Relaxed structures: MnS

In MnS, every Mn atom was replaced by Cd or Hg. Each began in the structure of MnS, and the atoms and the lattice relaxed within its symmetry.

MnS (I-4m2), spin-polarized, relaxed in r2SCAN (VASP):
{"group": "I-4m2", "cell": {"a": 3.948, "c": 5.47}, "sites": [["Mn", "2a", 0, 0, 0], ["S", "2c", 0, 0.5, 0.25]]}

MnS (I-4m2), spin-polarized, relaxed in LDA (GPAW):
{"group": "I-4m2", "cell": {"a": 3.706, "c": 5.092}, "sites": [["Mn", "2a", 0, 0, 0], ["S", "2c", 0, 0.5, 0.25]]}

MnS (I-4m2), spin-polarized, relaxed in SCAN (GPAW):
{"group": "I-4m2", "cell": {"a": 3.932, "c": 5.436}, "sites": [["Mn", "2a", 0, 0, 0], ["S", "2c", 0, 0.5, 0.25]]}

MnS (I-4m2), spin-polarized, relaxed in HSE03 (VASP):
{"group": "I-4m2", "cell": {"a": 4.0, "c": 5.547}, "sites": [["Mn", "2a", 0, 0, 0], ["S", "2c", 0, 0.5, 0.25]]}

CdS (F-43m), relaxed in r2SCAN (VASP):
{"group": "F-43m", "cell": {"a": 5.887}, "sites": [["Cd", "4a", 0, 0, 0], ["S", "4d", 0.25, 0.25, 0.75]]}

CdS (F-43m), relaxed in HSE03 (VASP):
{"group": "F-43m", "cell": {"a": 5.9}, "sites": [["Cd", "4a", 0, 0, 0], ["S", "4c", 0.25, 0.25, 0.25]]}

HgS (I-4m2), relaxed in r2SCAN (VASP):
{"group": "I-4m2", "cell": {"a": 4.199, "c": 5.934}, "sites": [["Hg", "2a", 0, 0, 0], ["S", "2c", 0, 0.5, 0.25]]}

HgS (started in I-4m2), relaxed in PBEsol (VASP):
{"group": "F-43m", "cell": {"a": 5.888}, "sites": [["Hg", "4a", 0, 0, 0], ["S", "4d", 0.25, 0.25, 0.75]]}

HgS (I-4m2), relaxed in LDA (GPAW):
{"group": "I-4m2", "cell": {"a": 4.119, "c": 5.821}, "sites": [["Hg", "2a", 0, 0, 0], ["S", "2c", 0, 0.5, 0.25]]}

HgS (started in I-4m2), relaxed in SCAN (GPAW):
{"group": "F-43m", "cell": {"a": 5.914}, "sites": [["Hg", "4a", 0, 0, 0], ["S", "4d", 0.25, 0.25, 0.75]]}

HgS (started in I-4m2), relaxed in HSE06 (VASP):
{"group": "F-43m", "cell": {"a": 5.929}, "sites": [["Hg", "4a", 0, 0, 0], ["S", "4c", 0.25, 0.25, 0.25]]}

HgS (I-4m2), relaxed in HSE03 (VASP):
{"group": "I-4m2", "cell": {"a": 4.197, "c": 5.935}, "sites": [["Hg", "2a", 0, 0, 0], ["S", "2c", 0, 0.5, 0.25]]}

CdS (I-4m2), held on the lattice of MnS, relaxed in r2SCAN (VASP):
{"group": "I-4m2", "cell": {"a": 3.946, "c": 5.466}, "sites": [["Cd", "2a", 0, 0, 0], ["S", "2c", 0, 0.5, 0.25]]}

CdS (I-4m2), held on the lattice of MnS, relaxed in PBEsol (VASP):
{"group": "I-4m2", "cell": {"a": 3.837, "c": 5.225}, "sites": [["Cd", "2a", 0, 0, 0], ["S", "2c", 0, 0.5, 0.25]]}

CdS (I-4m2), held on the lattice of MnS, relaxed in SCAN (GPAW):
{"group": "I-4m2", "cell": {"a": 3.932, "c": 5.435}, "sites": [["Cd", "2a", 0, 0, 0], ["S", "2c", 0, 0.5, 0.25]]}

CdS (I-4m2), held on the lattice of MnS, relaxed in HSE06 (VASP):
{"group": "I-4m2", "cell": {"a": 3.999, "c": 5.547}, "sites": [["Cd", "2a", 0, 0, 0], ["S", "2c", 0, 0.5, 0.25]]}

CdS (I-4m2), held on the lattice of MnS, relaxed in HSE03 (VASP):
{"group": "I-4m2", "cell": {"a": 4.0, "c": 5.547}, "sites": [["Cd", "2a", 0, 0, 0], ["S", "2c", 0, 0.5, 0.25]]}
